Relaxed structures: BeZnGe2As4

A uniaxial stress strained BeZnGe2As4 along [110]. Positive strain is tensile. The atoms and the rest of the lattice relaxed, so that the only stress is the imposed one.

BeZnGe2As4 (I-4), -1% uniaxial strain along [110], relaxed in HSE06 (our DFT code):
{"group": "C2", "cell": {"a": 7.754, "b": 11.105, "c": 5.511, "beta": 134.7}, "sites": [["As", "4c", 0.2352, 0.1197, 0.9984], ["As", "4c", 0.2368, 0.8809, 0.4727], ["Be", "2a", 0, 0.9999, 0], ["Ge", "2a", 0, 0.4996, 0], ["Ge", "2b", 0, 0.2497, 0.5], ["Zn", "2b", 0, 0.7494, 0.5]]}

BeZnGe2As4 (I-4), -1% uniaxial strain along [110], relaxed in PBEsol (our DFT code):
{"group": "C2", "cell": {"a": 7.715, "b": 11.075, "c": 5.483, "beta": 134.7}, "sites": [["As", "4c", 0.2331, 0.8806, 0.4696], ["As", "4c", 0.2359, 0.1201, 0.0029], ["Be", "2a", 0, 0.9998, 0], ["Ge", "2a", 0, 0.4997, 0], ["Ge", "2b", 0, 0.2497, 0.5], ["Zn", "2b", 0, 0.7494, 0.5]]}

BeZnGe2As4 (I-4), -1% uniaxial strain along [110], relaxed in r2SCAN (our DFT code):
{"group": "C2", "cell": {"a": 7.743, "b": 11.093, "c": 5.503, "beta": 134.7}, "sites": [["As", "4c", 0.2358, 0.8804, 0.4728], ["As", "4c", 0.2365, 0.1203, 0.0007], ["Be", "2a", 0, 0.9999, 0], ["Ge", "2a", 0, 0.4996, 0], ["Ge", "2b", 0, 0.2497, 0.5], ["Zn", "2b", 0, 0.7495, 0.5]]}

BeZnGe2As4 (I-4), -1% uniaxial strain along [110], relaxed in WC (GPAW):
{"group": "C2", "cell": {"a": 7.73, "b": 11.098, "c": 5.495, "beta": 134.7}, "sites": [["As", "4c", 0.2329, 0.8805, 0.4698], ["As", "4c", 0.2363, 0.1202, 0.0034], ["Be", "2a", 0, 0.9998, 0], ["Ge", "2a", 0, 0.4997, 0], ["Ge", "2b", 0, 0.2497, 0.5], ["Zn", "2b", 0, 0.7494, 0.5]]}

BeZnGe2As4 (I-4), -0.5% uniaxial strain along [110], relaxed in HSE06 (our DFT code):
{"group": "C2", "cell": {"a": 7.794, "b": 11.083, "c": 5.525, "beta": 134.85}, "sites": [["As", "4c", 0.2354, 0.1196, 0.9984], ["As", "4c", 0.2371, 0.8807, 0.4728], ["Be", "2a", 0, 0.9999, 0], ["Ge", "2a", 0, 0.4998, 0], ["Ge", "2b", 0, 0.2499, 0.5], ["Zn", "2b", 0, 0.7497, 0.5]]}

BeZnGe2As4 (I-4), -0.5% uniaxial strain along [110], relaxed in PBEsol (our DFT code):
{"group": "C2", "cell": {"a": 7.754, "b": 11.052, "c": 5.497, "beta": 134.85}, "sites": [["As", "4c", 0.2333, 0.8804, 0.4697], ["As", "4c", 0.2361, 0.1199, 0.0029], ["Be", "2a", 0, 0.9999, 0], ["Ge", "2a", 0, 0.4998, 0], ["Ge", "2b", 0, 0.2499, 0.5], ["Zn", "2b", 0, 0.7497, 0.5]]}

BeZnGe2As4 (I-4), -0.5% uniaxial strain along [110], relaxed in r2SCAN (our DFT code):
{"group": "C2", "cell": {"a": 7.782, "b": 11.072, "c": 5.517, "beta": 134.85}, "sites": [["As", "4c", 0.236, 0.8802, 0.473], ["As", "4c", 0.2367, 0.1201, 0.0007], ["Be", "2a", 0, 0.9999, 0], ["Ge", "2a", 0, 0.4998, 0], ["Ge", "2b", 0, 0.2499, 0.5], ["Zn", "2b", 0, 0.7497, 0.5]]}

BeZnGe2As4 (I-4), -0.5% uniaxial strain along [110], relaxed in WC (GPAW):
{"group": "C2", "cell": {"a": 7.769, "b": 11.075, "c": 5.508, "beta": 134.85}, "sites": [["As", "4c", 0.2331, 0.8803, 0.4699], ["As", "4c", 0.2365, 0.1201, 0.0034], ["Be", "2a", 0, 0.9999, 0], ["Ge", "2a", 0, 0.4998, 0], ["Ge", "2b", 0, 0.2499, 0.5], ["Zn", "2b", 0, 0.7497, 0.5]]}

BeZnGe2As4 (I-4), +0.5% uniaxial strain along [110], relaxed in HSE06 (our DFT code):
{"group": "C2", "cell": {"a": 7.832, "b": 11.041, "c": 5.552, "beta": 134.85}, "sites": [["As", "4c", 0.2356, 0.8804, 0.998], ["As", "4c", 0.2376, 0.1193, 0.4734], ["Be", "2a", 0, 0.0001, 0], ["Ge", "2a", 0, 0.5002, 0], ["Ge", "2b", 0, 0.7501, 0.5], ["Zn", "2b", 0, 0.2503, 0.5]]}

BeZnGe2As4 (I-4), +0.5% uniaxial strain along [110], relaxed in PBEsol (our DFT code):
{"group": "C2", "cell": {"a": 7.792, "b": 11.007, "c": 5.524, "beta": 134.85}, "sites": [["As", "4c", 0.2337, 0.1196, 0.4703], ["As", "4c", 0.2363, 0.88, 0.0026], ["Be", "2a", 0, 0.0001, 0], ["Ge", "2a", 0, 0.5002, 0], ["Ge", "2b", 0, 0.7501, 0.5], ["Zn", "2b", 0, 0.2503, 0.5]]}

BeZnGe2As4 (I-4), +0.5% uniaxial strain along [110], relaxed in r2SCAN (our DFT code):
{"group": "C2", "cell": {"a": 7.82, "b": 11.029, "c": 5.544, "beta": 134.85}, "sites": [["As", "4c", 0.2365, 0.1198, 0.4735], ["As", "4c", 0.2368, 0.8799, 0.0004], ["Be", "2a", 0, 0.0001, 0], ["Ge", "2a", 0, 0.5002, 0], ["Ge", "2b", 0, 0.7501, 0.5], ["Zn", "2b", 0, 0.2503, 0.5]]}

BeZnGe2As4 (I-4), +0.5% uniaxial strain along [110], relaxed in WC (GPAW):
{"group": "C2", "cell": {"a": 7.807, "b": 11.029, "c": 5.535, "beta": 134.85}, "sites": [["As", "4c", 0.2336, 0.1197, 0.4705], ["As", "4c", 0.2366, 0.8799, 0.0031], ["Be", "2a", 0, 0.0001, 0], ["Ge", "2a", 0, 0.5002, 0], ["Ge", "2b", 0, 0.7501, 0.5], ["Zn", "2b", 0, 0.2503, 0.5]]}

BeZnGe2As4 (I-4), +1% uniaxial strain along [110], relaxed in HSE06 (our DFT code):
{"group": "C2", "cell": {"a": 7.831, "b": 11.019, "c": 5.566, "beta": 134.71}, "sites": [["As", "4c", 0.2355, 0.8802, 0.9977], ["As", "4c", 0.2378, 0.1191, 0.4738], ["Be", "2a", 0, 0.0001, 0], ["Ge", "2a", 0, 0.5004, 0], ["Ge", "2b", 0, 0.7503, 0.5], ["Zn", "2b", 0, 0.2505, 0.5]]}

BeZnGe2As4 (I-4), +1% uniaxial strain along [110], relaxed in PBEsol (our DFT code):
{"group": "C2", "cell": {"a": 7.791, "b": 10.984, "c": 5.537, "beta": 134.71}, "sites": [["As", "4c", 0.234, 0.1194, 0.4708], ["As", "4c", 0.2362, 0.8799, 0.0023], ["Be", "2a", 0, 0.0002, 0], ["Ge", "2a", 0, 0.5003, 0], ["Ge", "2b", 0, 0.7503, 0.5], ["Zn", "2b", 0, 0.2506, 0.5]]}

BeZnGe2As4 (I-4), +1% uniaxial strain along [110], relaxed in r2SCAN (our DFT code):
{"group": "C2", "cell": {"a": 7.82, "b": 11.007, "c": 5.557, "beta": 134.71}, "sites": [["As", "4c", 0.2367, 0.1197, 0.4739], ["As", "4c", 0.2367, 0.8797, 0.0001], ["Be", "2a", 0, 0.0001, 0], ["Ge", "2a", 0, 0.5004, 0], ["Ge", "2b", 0, 0.7503, 0.5], ["Zn", "2b", 0, 0.2505, 0.5]]}

BeZnGe2As4 (I-4), +1% uniaxial strain along [110], relaxed in WC (GPAW):
{"group": "C2", "cell": {"a": 7.806, "b": 11.005, "c": 5.548, "beta": 134.7}, "sites": [["As", "4c", 0.2338, 0.1196, 0.471], ["As", "4c", 0.2366, 0.8797, 0.0028], ["Be", "2a", 0, 0.0002, 0], ["Ge", "2a", 0, 0.5003, 0], ["Ge", "2b", 0, 0.7503, 0.5], ["Zn", "2b", 0, 0.2506, 0.5]]}

BeZnGe2As4 (I-4), +1% uniaxial strain along [110], other dimensions held, relaxed in HSE06 (our DFT code):
{"group": "C2", "cell": {"a": 7.833, "b": 11.063, "c": 5.566, "beta": 134.71}, "sites": [["As", "4c", 0.2355, 0.8802, 0.9977], ["As", "4c", 0.2378, 0.1192, 0.4739], ["Be", "2a", 0, 0.0001, 0], ["Ge", "2a", 0, 0.5004, 0], ["Ge", "2b", 0, 0.7503, 0.5], ["Zn", "2b", 0, 0.2505, 0.5]]}

BeZnGe2As4 (I-4), +1% uniaxial strain along [110], other dimensions held, relaxed in PBEsol (our DFT code):
{"group": "C2", "cell": {"a": 7.793, "b": 11.03, "c": 5.538, "beta": 134.71}, "sites": [["As", "4c", 0.234, 0.1195, 0.4708], ["As", "4c", 0.2362, 0.8798, 0.0023], ["Be", "2a", 0, 0.0002, 0], ["Ge", "2a", 0, 0.5003, 0], ["Ge", "2b", 0, 0.7503, 0.5], ["Zn", "2b", 0, 0.2505, 0.5]]}

BeZnGe2As4 (I-4), +1% uniaxial strain along [110], other dimensions held, relaxed in r2SCAN (our DFT code):
{"group": "C2", "cell": {"a": 7.821, "b": 11.051, "c": 5.558, "beta": 134.71}, "sites": [["As", "4c", 0.2367, 0.1197, 0.474], ["As", "4c", 0.2368, 0.8797, 0.0001], ["Be", "2a", 0, 0.0001, 0], ["Ge", "2a", 0, 0.5004, 0], ["Ge", "2b", 0, 0.7503, 0.5], ["Zn", "2b", 0, 0.2505, 0.5]]}

BeZnGe2As4 (I-4), +1% uniaxial strain along [110], other dimensions held, relaxed in WC (GPAW):
{"group": "C2", "cell": {"a": 7.809, "b": 11.052, "c": 5.549, "beta": 134.71}, "sites": [["As", "4c", 0.2338, 0.1196, 0.471], ["As", "4c", 0.2366, 0.8797, 0.0028], ["Be", "2a", 0, 0.0002, 0], ["Ge", "2a", 0, 0.5003, 0], ["Ge", "2b", 0, 0.7503, 0.5], ["Zn", "2b", 0, 0.2505, 0.5]]}
